Relaxed structures: BaNiO3

In BaNiO3, a fraction x of the Ba atoms was replaced by Sr. Every composition used one cell of 10 atoms with 2 of these sites, and the atoms and the lattice relaxed.

BaNiO3 (P63/mmc), relaxed in HSE06 (our DFT code):
{"group": "P6_3/mmc", "cell": {"a": 5.645, "c": 4.775}, "sites": [["Ba", "2c", "1/3", "2/3", 0.25], ["Ni", "2a", 0, 0, 0], ["O", "6h", 0.1452, 0.2903, 0.75]]}

BaNiO3 (P63/mmc), relaxed in PBEsol+U (VASP):
{"group": "P6_3/mmc", "cell": {"a": 5.579, "c": 4.672}, "sites": [["Ba", "2c", "1/3", "2/3", 0.25], ["Ni", "2a", 0, 0, 0], ["O", "6h", 0.1468, 0.2936, 0.75]]}

BaNiO3 (P63/mmc), relaxed in TM (VASP):
{"group": "P6_3/mmc", "cell": {"a": 5.618, "c": 4.778}, "sites": [["Ba", "2c", "1/3", "2/3", 0.25], ["Ni", "2a", 0, 0, 0], ["O", "6h", 0.1498, 0.2996, 0.75]]}

BaNiO3 (P63/mmc), relaxed in r2SCAN+rVV10 (our DFT code):
{"group": "P6_3/mmc", "cell": {"a": 5.616, "c": 4.759}, "sites": [["Ba", "2c", "1/3", "2/3", 0.25], ["Ni", "2a", 0, 0, 0], ["O", "6h", 0.1477, 0.2953, 0.75]]}

BaNiO3 (P63/mmc), relaxed in HISS+SOC (our DFT code):
{"group": "P6_3/mmc", "cell": {"a": 5.625, "c": 4.741}, "sites": [["Ba", "2c", "1/3", "2/3", 0.25], ["Ni", "2a", 0, 0, 0], ["O", "6h", 0.1444, 0.2888, 0.75]]}

BaNiO3 (P63/mmc), relaxed in LDA+U (SIESTA):
{"group": "P6_3/mmc", "cell": {"a": 5.546, "c": 4.724}, "sites": [["Ba", "2c", "1/3", "2/3", 0.25], ["Ni", "2a", 0, 0, 0], ["O", "6h", 0.1491, 0.2982, 0.75]]}

BaSrNi2O6 (P-6m2), unstable to distortion according to a learned potential, relaxed in PBEsol (our DFT code):
{"group": "P-6m2", "cell": {"a": 5.47, "c": 4.762}, "sites": [["Ba", "1d", "1/3", "2/3", 0.5], ["Ni", "2i", "2/3", "1/3", 0.2502], ["O", "3j", 0.5155, 0.031, 0], ["O", "3k", 0.363, 0.1815, 0.5], ["Sr", "1a", 0, 0, 0]]}

BaSrNi2O6 (P-6m2), unstable to distortion according to a learned potential, relaxed in r2SCAN (our DFT code):
{"group": "P-6m2", "cell": {"a": 5.527, "c": 4.759}, "sites": [["Ba", "1d", "1/3", "2/3", 0.5], ["Ni", "2i", "2/3", "1/3", 0.2502], ["O", "3j", 0.5171, 0.0342, 0], ["O", "3k", 0.366, 0.183, 0.5], ["Sr", "1a", 0, 0, 0]]}

BaSrNi2O6 (P-6m2), unstable to distortion according to a learned potential, relaxed in PBEsol+U (VASP):
{"group": "P-6m2", "cell": {"a": 5.466, "c": 4.653}, "sites": [["Ba", "1d", "1/3", "2/3", 0.5], ["Ni", "2i", "2/3", "1/3", 0.2502], ["O", "3j", 0.5171, 0.0343, 0], ["O", "3k", 0.3664, 0.1832, 0.5], ["Sr", "1a", 0, 0, 0]]}

BaSrNi2O6 (P-6m2), unstable to distortion according to a learned potential, relaxed in TM (VASP):
{"group": "P-6m2", "cell": {"a": 5.506, "c": 4.758}, "sites": [["Ba", "1d", "1/3", "2/3", 0.5], ["Ni", "2i", "2/3", "1/3", 0.2504], ["O", "3j", 0.5143, 0.0285, 0], ["O", "3k", 0.3599, 0.1799, 0.5], ["Sr", "1a", 0, 0, 0]]}

BaSrNi2O6 (P-6m2), unstable to distortion according to a learned potential, relaxed in r2SCAN+rVV10 (our DFT code):
{"group": "P-6m2", "cell": {"a": 5.495, "c": 4.739}, "sites": [["Ba", "1d", "1/3", "2/3", 0.5], ["Ni", "2i", "2/3", "1/3", 0.2502], ["O", "3j", 0.5162, 0.0324, 0], ["O", "3k", 0.3641, 0.182, 0.5], ["Sr", "1a", 0, 0, 0]]}

BaSrNi2O6 (P-6m2), unstable to distortion according to a learned potential, relaxed in HISS+SOC (our DFT code):
{"group": "P-6m2", "cell": {"a": 5.506, "c": 4.723}, "sites": [["Ba", "1d", "1/3", "2/3", 0.5], ["Ni", "2i", "2/3", "1/3", 0.2501], ["O", "3j", 0.5195, 0.0389, 0], ["O", "3k", 0.3712, 0.1856, 0.5], ["Sr", "1a", 0, 0, 0]]}

BaSrNi2O6 (P-6m2), unstable to distortion according to a learned potential, relaxed in LDA+U (SIESTA):
{"group": "P-6m2", "cell": {"a": 5.426, "c": 4.705}, "sites": [["Ba", "1d", "1/3", "2/3", 0.5], ["Ni", "2i", "2/3", "1/3", 0.2502], ["O", "3j", 0.5146, 0.0292, 0], ["O", "3k", 0.3612, 0.1806, 0.5], ["Sr", "1a", 0, 0, 0]]}

SrNiO3 (P63/mmc), unstable to distortion according to a learned potential, relaxed in PBEsol+U (VASP):
{"group": "P6_3/mmc", "cell": {"a": 5.33, "c": 4.631}, "sites": [["Ni", "2a", 0, 0, 0], ["O", "6h", 0.1535, 0.3071, 0.75], ["Sr", "2c", "1/3", "2/3", 0.25]]}

SrNiO3 (P63/mmc), unstable to distortion according to a learned potential, relaxed in TM (VASP):
{"group": "P6_3/mmc", "cell": {"a": 5.368, "c": 4.735}, "sites": [["Ni", "2a", 0, 0, 0], ["O", "6h", 0.1567, 0.3134, 0.75], ["Sr", "2c", "1/3", "2/3", 0.25]]}

SrNiO3 (P63/mmc), unstable to distortion according to a learned potential, relaxed in HISS+SOC (our DFT code):
{"group": "P6_3/mmc", "cell": {"a": 5.361, "c": 4.702}, "sites": [["Ni", "2a", 0, 0, 0], ["O", "6h", 0.1513, 0.3025, 0.75], ["Sr", "2c", "1/3", "2/3", 0.25]]}
